Relaxed structures: Sn4Si4C5Ge3

Biaxial strain was applied to Sn4Si4C5Ge3 in the (10-10) plane. Positive strain is tensile. Indices refer to the conventional cell of the ordered crystal (P3m1). The atoms and the rest of the lattice relaxed, so that the only stress is the imposed one.

Sn4Si4C5Ge3 (P3m1), unstable to distortion according to a learned potential, relaxed in rev-vdW-DF2 (Quantum ESPRESSO):
{"group": "P3m1", "cell": {"a": 3.453, "c": 26.923}, "sites": [["C", "1b", "1/3", "2/3", 0.9344], ["C", "1c", "2/3", "1/3", 0.0459], ["C", "1c", "2/3", "1/3", 0.3823], ["C", "1c", "2/3", "1/3", 0.6034], ["C", "1c", "2/3", "1/3", 0.8428], ["Ge", "1b", "1/3", "2/3", 0.1801], ["Ge", "1b", "1/3", "2/3", 0.4894], ["Ge", "1b", "1/3", "2/3", 0.7313], ["Si", "1b", "1/3", "2/3", 0.3977], ["Si", "1b", "1/3", "2/3", 0.8658], ["Si", "1c", "2/3", "1/3", 0.5338], ["Si", "1c", "2/3", "1/3", 0.7724], ["Sn", "1b", "1/3", "2/3", 0.0783], ["Sn", "1b", "1/3", "2/3", 0.6342], ["Sn", "1c", "2/3", "1/3", 0.292], ["Sn", "1c", "2/3", "1/3", 0.9661]]}

Sn4Si4C5Ge3 (P3m1), +0.75% biaxial strain in the (10-10) plane, relaxed in rev-vdW-DF2 (Quantum ESPRESSO):
{"group": "Cm", "cell": {"a": 5.965, "b": 3.479, "c": 27.128, "beta": 90.01}, "sites": [["C", "2a", 0.1676, 0.5, 0.9333], ["C", "2a", 0.3324, 0, 0.604], ["C", "2a", 0.3324, 0, 0.0442], ["C", "2a", 0.3325, 0, 0.3841], ["C", "2a", 0.3335, 0, 0.8421], ["Ge", "2a", 0.1677, 0.5, 0.1778], ["Ge", "2a", 0.1679, 0.5, 0.4909], ["Ge", "2a", 0.1684, 0.5, 0.7314], ["Si", "2a", 0.1657, 0.5, 0.3997], ["Si", "2a", 0.1665, 0.5, 0.8651], ["Si", "2a", 0.3325, 0, 0.5348], ["Si", "2a", 0.3333, 0, 0.7721], ["Sn", "2a", 0.1671, 0.5, 0.6346], ["Sn", "2a", 0.1672, 0.5, 0.0764], ["Sn", "2a", 0.3323, 0, 0.2946], ["Sn", "2a", 0.3329, 0, 0.9648]]}

Sn4Si4C5Ge3 (P3m1), +1.5% biaxial strain in the (10-10) plane, relaxed in rev-vdW-DF2 (Quantum ESPRESSO):
{"group": "Cm", "cell": {"a": 5.948, "b": 3.505, "c": 27.33, "beta": 90.03}, "sites": [["C", "2a", 0.1664, 0.5, 0.1586], ["C", "2a", 0.1682, 0.5, 0.614], ["C", "2a", 0.1686, 0.5, 0.9576], ["C", "2a", 0.1687, 0.5, 0.3954], ["C", "2a", 0.3315, 0, 0.0679], ["Ge", "2a", 0.3299, 0, 0.2687], ["Ge", "2a", 0.3307, 0, 0.8247], ["Ge", "2a", 0.3308, 0, 0.5075], ["Si", "2a", 0.1668, 0.5, 0.2281], ["Si", "2a", 0.1686, 0.5, 0.4643], ["Si", "2a", 0.3337, 0, 0.1356], ["Si", "2a", 0.3352, 0, 0.5981], ["Sn", "2a", 0.1674, 0.5, 0.0365], ["Sn", "2a", 0.1688, 0.5, 0.7025], ["Sn", "2a", 0.3322, 0, 0.9256], ["Sn", "2a", 0.3325, 0, 0.3651]]}

Sn4Si4C5Ge3 (P3m1), +2.25% biaxial strain in the (10-10) plane, relaxed in rev-vdW-DF2 (Quantum ESPRESSO):
{"group": "Cm", "cell": {"a": 5.932, "b": 3.531, "c": 27.532, "beta": 90.22}, "sites": [["C", "2a", 0.172, 0.5, 0.9309], ["C", "2a", 0.3266, 0, 0.3881], ["C", "2a", 0.3286, 0, 0.6053], ["C", "2a", 0.3345, 0, 0.0405], ["C", "2a", 0.3351, 0, 0.8407], ["Ge", "2a", 0.1674, 0.5, 0.4942], ["Ge", "2a", 0.1717, 0.5, 0.7313], ["Ge", "2a", 0.1762, 0.5, 0.1728], ["Si", "2a", 0.1597, 0.5, 0.4042], ["Si", "2a", 0.1677, 0.5, 0.8636], ["Si", "2a", 0.3277, 0, 0.5367], ["Si", "2a", 0.3335, 0, 0.7716], ["Sn", "2a", 0.1665, 0.5, 0.6353], ["Sn", "2a", 0.1729, 0.5, 0.0724], ["Sn", "2a", 0.3246, 0, 0.3005], ["Sn", "2a", 0.3352, 0, 0.9621]]}

Sn4Si4C5Ge3 (P3m1), +2.25% biaxial strain in the (10-10) plane, other dimensions held, relaxed in rev-vdW-DF2 (Quantum ESPRESSO):
{"group": "Cm", "cell": {"a": 5.981, "b": 3.531, "c": 27.532, "beta": 90.0}, "sites": [["C", "2a", 0.1681, 0.5, 0.9307], ["C", "2a", 0.3305, 0, 0.0402], ["C", "2a", 0.3313, 0, 0.6055], ["C", "2a", 0.3328, 0, 0.3885], ["C", "2a", 0.3335, 0, 0.8405], ["Ge", "2a", 0.1686, 0.5, 0.1723], ["Ge", "2a", 0.1701, 0.5, 0.4946], ["Ge", "2a", 0.1704, 0.5, 0.7314], ["Si", "2a", 0.1656, 0.5, 0.4047], ["Si", "2a", 0.1658, 0.5, 0.8634], ["Si", "2a", 0.3313, 0, 0.5369], ["Si", "2a", 0.3331, 0, 0.7714], ["Sn", "2a", 0.1671, 0.5, 0.0718], ["Sn", "2a", 0.1675, 0.5, 0.6354], ["Sn", "2a", 0.3319, 0, 0.9617], ["Sn", "2a", 0.3324, 0, 0.301]]}
